Crystal record: WHfNbO6 (P312)

This crystal was derived from WTi2O6 (P-31m) by replacing 50% of the Ti by Hf in an ordered pattern, then replacing Ti by Nb.

Structure relaxed by PBEsol in our DFT code. Relaxed separately: the machine-learned potential PET-OMat-S, r2SCAN (our DFT code) and rMS-RPBEl (VASP).

Computing times, on virtual CPUs of a shared AMD EPYC server
Method | k-points | One run
PBEsol (our DFT code) | 7×7×7 | 30 s on 1 CPU
r2SCAN (our DFT code) | 7×7×7 | 27 s on 1 CPU
rMS-RPBEl (VASP) | 7×7×7 | not given
RPA@r2SCAN (VASP) | n/a | not given
PET-OMat-S | n/a | under 1 s on 1 CPU
PBEsol+DMFT (w2dynamics) | 10×10×10 | not given
One run is the wall time to compute the 9-atom cell from scratch, at fixed geometry with those k-points, plus any analysis of its bands, orbitals and charges, which differs between methods. The RPA's time for a cell covers about twenty starts of its program, on the primitive cell and several k-meshes, which count as one run. DMFT's k-points and times are for primitive cells, which can have fewer atoms, and one run covers its bands and all the iterations of its loop.

PBEsol: This metal's phonons change too much with the k-mesh or smearing to give. rMS-RPBEl is a regularised meta-GGA “made simple”, meant for molecules on metals. The density of states is a broadened average over interpolated bands, and can be 20% or more from the value at the Fermi level itself.

The crystal is trigonal (P312). Its primitive cell in extended XYZ format, in Å:
9
Lattice="5.17 0 0 -2.585 4.4773 0 0 0 4.4323" pbc="T T T"
O 1.65 0.036 1.115
O 3.52 0.036 3.318
O 4.314 1.411 1.115
O 3.379 3.03 3.318
O 1.791 3.03 1.115
O 0.856 1.411 3.318
Hf 0 2.985 0
Nb 2.585 1.492 0
W 0 0 2.216

At 0 K, PBEsol finds it unstable, with imaginary vibration at the zone centre (down to 97i cm⁻¹). The RPA's numerical error is about 5 meV per atom in a crystal with a clear gap and 15 in one without (40 in a magnetic metal), or at times three times that, so it doesn't resolve smaller differences. In RPA@r2SCAN (VASP), at the PBEsol geometry and so with some strain energy, this crystal's formation energy from the elements is −2.529 eV/atom.

Property | PBEsol | PET-OMat-S | r2SCAN | rMS-RPBEl
Formation energy (eV/atom) | −2.487 | n/a | −2.615 | −2.190
Volume per atom (Å³) | 11.40 | 12.55 | 11.50 | 11.67
Bulk modulus (GPa) | n/a | 183 | n/a | n/a
Density of states at E_F (states/eV per atom) | 0.79 | n/a | 0.80 | 0.81
Highest phonon at Γ (cm⁻¹) | n/a | 697 | 609 | n/a

It has no band gap in PBEsol, and the states at the Fermi level are mainly W d and Nb d. Dynamical mean-field theory (PBEsol+DMFT in w2dynamics; U = 3.1 eV and J = 0.48 eV on Nb d; a static U of 8 eV on O p) describes the paramagnet at 600 K. Such results depend on U and J, and some true Mott insulators stay metals. The paramagnet is a Fermi liquid. It has a mass enhancement of 1.2 and no large unscreened d moment.